Computed properties of Na4Co7O16 (P21)

This crystal was modelled from Li4Co7O16 (P21) by replacing Li by Na.

The geometry is from r2SCAN (our DFT code, 500 eV cutoff) under symmetry constraints. Values from the hybrid HSE06 (our DFT code) follow a separate relaxation.

Computing times, on virtual CPUs of a shared AMD EPYC server
Method | k-points | One run
r2SCAN (our DFT code) | 3×3×3 | 3.8 min on 16 CPUs
HSE06 (our DFT code) | 2×2×2 | 3.2 min on 8 CPUs
One run is the wall time to compute the 54-atom cell from scratch, at fixed geometry with those k-points, plus any analysis of its bands, orbitals and charges, which differs between methods. Semilocal runs correct the energies, forces and stresses of HSE06 (our DFT code) for a coarse k-mesh, and a single run's time leaves them out.

The HSE06 k-mesh is coarse, which can put its gap about 0.05 eV off. The spins were started parallel, and another order may lie lower.

Method | Band gap (eV) | Formation energy (eV/atom) | Spin moment per atom (μB) | Volume per atom (Å³)
r2SCAN | 0.23 | −1.250 | 0.41 | 10.77
HSE06 | 1.66 | −1.089 | 0.41 | 10.76

The r2SCAN gap is so narrow that the bands may be crossed or inverted. Local-orbital PBEsol in the program CP2K has no result, as it didn't converge within the allowed steps.

At 0 K, PBEsol in our DFT code finds no imaginary vibration at the zone centre.

The crystal is monoclinic (P21). Its primitive cell in POSCAR format:
Na4Co7O16
1.0
8.2403 0 -0.0483
0 8.4129 0
-0.1 0 8.3885
Na O Co
8 32 14
Direct
0.2542 0.5089 0.5161
0.9726 0.2739 0.774
0.0274 0.7739 0.226
0.7458 0.0089 0.4839
0.6302 0.3761 0.6268
0.4747 0.7282 0.7293
0.5253 0.2282 0.2707
0.3698 0.8761 0.3732
0.1673 0.3484 0.9249
0.1726 0.5812 0.133
0.1232 0.1273 0.6227
0.0904 0.9327 0.4203
0.1549 0.1328 0.1616
0.1205 0.3648 0.3505
0.0875 0.9037 0.8667
0.0936 0.6882 0.6222
0.9064 0.1882 0.3778
0.9125 0.4037 0.1333
0.8795 0.8648 0.6495
0.8451 0.6328 0.8384
0.9096 0.4327 0.5797
0.8768 0.6273 0.3773
0.8274 0.0812 0.867
0.8327 0.8484 0.0751
0.6619 0.6429 0.5676
0.6821 0.4153 0.3591
0.6262 0.8788 0.8744
0.6083 0.0639 0.0919
0.6373 0.8417 0.3167
0.6191 0.6251 0.1152
0.5718 0.1102 0.6633
0.6198 0.3335 0.9027
0.3802 0.8335 0.0973
0.4282 0.6102 0.3367
0.3809 0.1251 0.8848
0.3627 0.3417 0.6833
0.3917 0.5639 0.9081
0.3738 0.3788 0.1256
0.3179 0.9153 0.6409
0.3381 0.1429 0.4324
0.1048 0.8991 0.6371
0.1242 0.1412 0.3943
0.1451 0.3721 0.1306
0.8549 0.8721 0.8694
0.8758 0.6412 0.6057
0.8952 0.3991 0.3629
0.7618 0.4953 0.9883
0.6166 0.1015 0.8818
0.6186 0.8559 0.0979
0.6447 0.632 0.3468
0.3553 0.132 0.6532
0.3814 0.3559 0.9021
0.3834 0.6015 0.1182
0.2382 0.9953 0.0117